Computed properties of Sr3Ca5 (Cmmm)

The starting structure is a calculated one from the Alexandria database (agm003264562).

The geometry is from r2SCAN (our DFT code, 500 eV cutoff) under symmetry constraints. Single-point runs followed with TM (VASP). Values from PBEsol (our DFT code) and the machine-learned potential PET-OMat-S follow a separate relaxation.

Computing times, on virtual CPUs of a shared AMD EPYC server
Method | k-points | One run
r2SCAN (our DFT code) | 5×5×7 | 98 s on 1 CPU
r2SCAN (VASP) | 5×5×7 | not given
PBEsol (our DFT code) | 5×5×7 | 53 s on 1 CPU
r2SCAN+rVV10 (our DFT code) | 5×5×7 | 60 s on 1 CPU
TM (VASP) | 5×5×7 | not given
HSE06 (our DFT code) | 5×5×7 | 59 s on 8 CPUs
PET-OMat-S | n/a | under 1 s on 1 CPU
One run is the wall time to compute the 8-atom cell from scratch, at fixed geometry with those k-points, plus any analysis of its bands, orbitals and charges, which differs between methods.

TM is Tao and Mo's meta-GGA, which comes from an expansion of the density matrix. The density of states is a broadened average over interpolated bands, and can be 20% or more from the value at the Fermi level itself.

Property | Method and value
Formation energy (eV/atom) | r2SCAN gives 0.015, PBEsol gives 0.015, PET-OMat-S gives 0.018
Bulk modulus (GPa) | PBEsol gives 15, PET-OMat-S gives 14
Density of states within 0.4 eV of E_F (states/eV per atom) | r2SCAN gives 1.12, PBEsol gives 1.27, TM gives 1.22
Shear modulus (GPa) | PBEsol gives 7, PET-OMat-S gives 7

At 0 K, PBEsol finds no imaginary vibration at the zone centre.

The crystal is orthorhombic, Cmmm (No. 65), with a = 11.463 Å, b = 11.516 Å, c = 5.811 Å. Its sites are Ca 2b (0, 1/2, 0), 4e (1/4, 1/4, 0), 4h (0.2547, 0, 1/2); Sr 2a (0, 0, 0), 4j (0, 0.2540, 1/2).